Sc2H3Br3 (R32)

Sc2H3Br3 was modelled from Sc2Cl3Br3 (R3; itself made from ScCl3 by substitution) by replacing Cl by H.

We optimised the atoms and lattice with plane-wave PBE+D3(BJ), keeping the symmetry. We then ran the hybrid HSE06 on the result. For comparison we relaxed it with the machine-learned potential SevenNet-0+D3(BJ).

Computing times, on virtual CPUs of a shared Intel Xeon (Granite Rapids) server
Method | k-points | One run
PBE+D3(BJ) | 5×5×5 | 17 s on 1 CPU
r2SCAN+D3(BJ) | 5×5×5 | 15 s on 1 CPU
HSE06 | 3×3×3 | 32 s on 1 CPU
SevenNet-0+D3(BJ) | n/a | under 1 s on 1 CPU
One run is the wall time to compute the 8-atom cell from scratch, at fixed geometry with those k-points, plus any analysis of its bands, orbitals and charges, which differs between methods.

The cell's proportions changed by 48% as it relaxed. The HSE06 k-mesh misses a band edge, which was reached by a step of 0.41 eV along the PBE+D3(BJ) bands. The formation energy's elemental references include the Br2 molecule. In PBE+D3(BJ), the conduction edge lies off the points of symmetry and was only roughly located, which at times puts the electron mass 10% or more off.

Property | Method and value
Band gap (eV) | PBE+D3(BJ) gives 1.87, HSE06 gives 2.98
Formation energy (eV/atom) | PBE+D3(BJ) gives −1.129, SevenNet-0+D3(BJ) gives −1.174
Volume per atom (Å³) | PBE+D3(BJ) gives 15.91, SevenNet-0+D3(BJ) gives 16.47
Mean static permittivity | PBE+D3(BJ) gives 11.3
Bulk modulus (GPa) | PBE+D3(BJ) gives 52, SevenNet-0+D3(BJ) gives 74
Harmonic-mean electron mass (m_e) | PBE+D3(BJ) gives 0.853

In PBE+D3(BJ) the gap is indirect; the valence edge is mainly Br p, H s and Sc d; the conduction edge is mainly Sc d.

At 0 K, PBE+D3(BJ) finds no imaginary vibration at the zone centre.

data_Sc2H3Br3
_symmetry_space_group_name_H-M 'R32'
_symmetry_Int_Tables_number 155
_cell_length_a 6.156
_cell_length_b 6.156
_cell_length_c 11.634
_cell_angle_alpha 90
_cell_angle_beta 90
_cell_angle_gamma 120
loop_
_atom_site_label
_atom_site_fract_x
_atom_site_fract_y
_atom_site_fract_z
H1 0 0.6293 0.5
Sc1 0 0 0.1676
Br1 0 0.3374 0